Ir3RhAl4 (P4/mmm)

This crystal was modelled from Ir3CoAl4 (P4/mmm) by replacing Co by Rh.

How was it computed?
VASP relaxed the cell in r2SCAN, with PBE PAW potentials (Al, Rh_pv, Ir), a 500 eV cutoff, Gaussian smearing of 0.1 eV. A copy was also relaxed with PBEsol (Quantum ESPRESSO) and the machine-learned potential SevenNet-0.

Computing times, on virtual CPUs of a shared Intel Xeon server
Method | k-points | One run
r2SCAN (VASP) | 14×14×4 | not given
PBEsol (Quantum ESPRESSO) | 14×14×4 | 2.1 min on 8 CPUs
OFR2 (VASP) | 14×14×4 | not given
SevenNet-0 | n/a | under 1 s on 1 CPU
PBEsol+DMFT (w2dynamics) | 14×14×4 | not given
One run is the wall time to compute the 8-atom cell from scratch, at fixed geometry with those k-points, plus any analysis of its bands, orbitals and charges, which differs between methods. DMFT's k-points and times are for primitive cells, which can have fewer atoms, and one run covers its bands and all the iterations of its loop.

The density of states is a broadened average over interpolated bands, and can be 20% or more from the value at the Fermi level itself.

What does the calculation predict?
Property | r2SCAN | PBEsol | SevenNet-0
Formation energy (eV/atom) | −1.096 | −0.969 | −0.989
Volume per atom (Å³) | 13.36 | 13.30 | 13.69
Bulk modulus (GPa) | n/a | n/a | 227
Density of states at E_F (states/eV per atom) | 0.21 | 0.24 | n/a

It has no band gap in r2SCAN, and the states at the Fermi level are mainly Ir d and Rh d. Dynamical mean-field theory (PBEsol+DMFT in w2dynamics; U = 4.5 eV and J = 0.67 eV on Rh d) describes the paramagnet at 600 K. Such results depend on U and J. The paramagnet is a Fermi liquid. It has a mass enhancement of 1.0 and no large unscreened d moment.

What is known of its stability?
At 0 K, SevenNet-0 finds no imaginary vibration in a supercell of 32 atoms.

Where are the atoms?
The crystal is tetragonal (P4/mmm). Its primitive cell in JSON:
{"lattice_angstrom": [[2.9886, 0.0, 0.0], [0.0, 2.9886, 0.0], [0.0, 0.0, 11.9691]], "species": ["Al", "Al", "Al", "Al", "Rh", "Ir", "Ir", "Ir"], "fractional": [[0.5, 0.5, 0.1227], [0.5, 0.5, 0.8773], [0.5, 0.5, 0.3742], [0.5, 0.5, 0.6258], [0.0, 0.0, 0.0], [0.0, 0.0, 0.5], [0.0, 0.0, 0.2491], [0.0, 0.0, 0.7509]]}